Relaxed structures: Pd4Se

Biaxial strain was applied to Pd4Se in the (001) plane. Positive strain is tensile. The atoms and the rest of the lattice relaxed, so that the only stress is the imposed one.

Pd4Se (P-421c), relaxed in LDA (Quantum ESPRESSO):
{"group": "P-42_1c", "cell": {"a": 5.18, "c": 5.584}, "sites": [["Pd", "8e", 0.1256, 0.2684, 0.3461], ["Se", "2a", 0, 0, 0]]}

Pd4Se (P-421c), relaxed in r2SCAN+SOC (our DFT code):
{"group": "P-42_1c", "cell": {"a": 5.271, "c": 5.695}, "sites": [["Pd", "8e", 0.1293, 0.268, 0.3444], ["Se", "2a", 0, 0, 0]]}

Pd4Se (P-421c), relaxed in SCAN+rVV10 (VASP):
{"group": "P-42_1c", "cell": {"a": 5.221, "c": 5.647}, "sites": [["Pd", "8e", 0.131, 0.268, 0.3442], ["Se", "2a", 0, 0, 0]]}

Pd4Se (P-421c), relaxed in HSE06 (our DFT code):
{"group": "P-42_1c", "cell": {"a": 5.253, "c": 5.683}, "sites": [["Pd", "8e", 0.1347, 0.2683, 0.3419], ["Se", "2a", 0, 0, 0]]}

Pd4Se (P-421c), -1% biaxial strain in the (001) plane, relaxed in r2SCAN+SOC (our DFT code):
{"group": "P-42_1c", "cell": {"a": 5.218, "c": 5.78}, "sites": [["Pd", "8e", 0.1297, 0.2662, 0.3444], ["Se", "2a", 0, 0, 0]]}

Pd4Se (P-421c), -1% biaxial strain in the (001) plane, relaxed in SCAN+rVV10 (VASP):
{"group": "P-42_1c", "cell": {"a": 5.168, "c": 5.736}, "sites": [["Pd", "8e", 0.1315, 0.2658, 0.345], ["Se", "2a", 0, 0, 0]]}

Pd4Se (P-421c), -2% biaxial strain in the (001) plane, relaxed in r2SCAN (our DFT code):
{"group": "P-42_1c", "cell": {"a": 5.167, "c": 5.872}, "sites": [["Pd", "8e", 0.1301, 0.2643, 0.3445], ["Se", "2a", 0, 0, 0]]}

Pd4Se (P-421c), -2% biaxial strain in the (001) plane, relaxed in PBEsol (our DFT code):
{"group": "P-42_1c", "cell": {"a": 5.112, "c": 5.816}, "sites": [["Pd", "8e", 0.1279, 0.2638, 0.345], ["Se", "2a", 0, 0, 0]]}

Pd4Se (P-421c), -2% biaxial strain in the (001) plane, relaxed in r2SCAN+SOC (our DFT code):
{"group": "P-42_1c", "cell": {"a": 5.165, "c": 5.876}, "sites": [["Pd", "8e", 0.1301, 0.2641, 0.3445], ["Se", "2a", 0, 0, 0]]}

Pd4Se (P-421c), -2% biaxial strain in the (001) plane, relaxed in SCAN+rVV10 (VASP):
{"group": "P-42_1c", "cell": {"a": 5.116, "c": 5.83}, "sites": [["Pd", "8e", 0.1316, 0.2645, 0.3458], ["Se", "2a", 0, 0, 0]]}

Pd4Se (P-421c), -3% biaxial strain in the (001) plane, relaxed in r2SCAN (our DFT code):
{"group": "P-42_1c", "cell": {"a": 5.114, "c": 5.978}, "sites": [["Pd", "8e", 0.1305, 0.262, 0.3447], ["Se", "2a", 0, 0, 0]]}

Pd4Se (P-421c), -3% biaxial strain in the (001) plane, relaxed in PBEsol (our DFT code):
{"group": "P-42_1c", "cell": {"a": 5.06, "c": 5.922}, "sites": [["Pd", "8e", 0.1282, 0.2615, 0.3452], ["Se", "2a", 0, 0, 0]]}

Pd4Se (P-421c), -3% biaxial strain in the (001) plane, relaxed in LDA (Quantum ESPRESSO):
{"group": "P-42_1c", "cell": {"a": 5.025, "c": 5.875}, "sites": [["Pd", "8e", 0.1268, 0.2616, 0.3457], ["Se", "2a", 0, 0, 0]]}

Pd4Se (P-421c), -3% biaxial strain in the (001) plane, relaxed in r2SCAN+SOC (our DFT code):
{"group": "P-42_1c", "cell": {"a": 5.113, "c": 5.983}, "sites": [["Pd", "8e", 0.1304, 0.2618, 0.3447], ["Se", "2a", 0, 0, 0]]}

Pd4Se (P-421c), -3% biaxial strain in the (001) plane, relaxed in SCAN+rVV10 (VASP):
{"group": "P-42_1c", "cell": {"a": 5.064, "c": 5.928}, "sites": [["Pd", "8e", 0.131, 0.263, 0.346], ["Se", "2a", 0, 0, 0]]}

Pd4Se (P-421c), -3% biaxial strain in the (001) plane, relaxed in HSE06 (our DFT code):
{"group": "P-42_1c", "cell": {"a": 5.096, "c": 5.944}, "sites": [["Pd", "8e", 0.1353, 0.2639, 0.3437], ["Se", "2a", 0, 0, 0]]}

Pd4Se (P-421c), -3% biaxial strain in the (001) plane, other dimensions held, relaxed in r2SCAN (our DFT code):
{"group": "P-42_1c", "cell": {"a": 5.114, "c": 5.691}, "sites": [["Pd", "8e", 0.127, 0.2666, 0.3454], ["Se", "2a", 0, 0, 0]]}

Pd4Se (P-421c), -3% biaxial strain in the (001) plane, other dimensions held, relaxed in PBEsol (our DFT code):
{"group": "P-42_1c", "cell": {"a": 5.06, "c": 5.636}, "sites": [["Pd", "8e", 0.1253, 0.2663, 0.3458], ["Se", "2a", 0, 0, 0]]}

Pd4Se (P-421c), -3% biaxial strain in the (001) plane, other dimensions held, relaxed in r2SCAN+SOC (our DFT code):
{"group": "P-42_1c", "cell": {"a": 5.113, "c": 5.695}, "sites": [["Pd", "8e", 0.1269, 0.2665, 0.3454], ["Se", "2a", 0, 0, 0]]}

Pd4Se (P-421c), -3% biaxial strain in the (001) plane, other dimensions held, relaxed in SCAN+rVV10 (VASP):
{"group": "P-42_1c", "cell": {"a": 5.064, "c": 5.648}, "sites": [["Pd", "8e", 0.128, 0.2666, 0.3454], ["Se", "2a", 0, 0, 0]]}
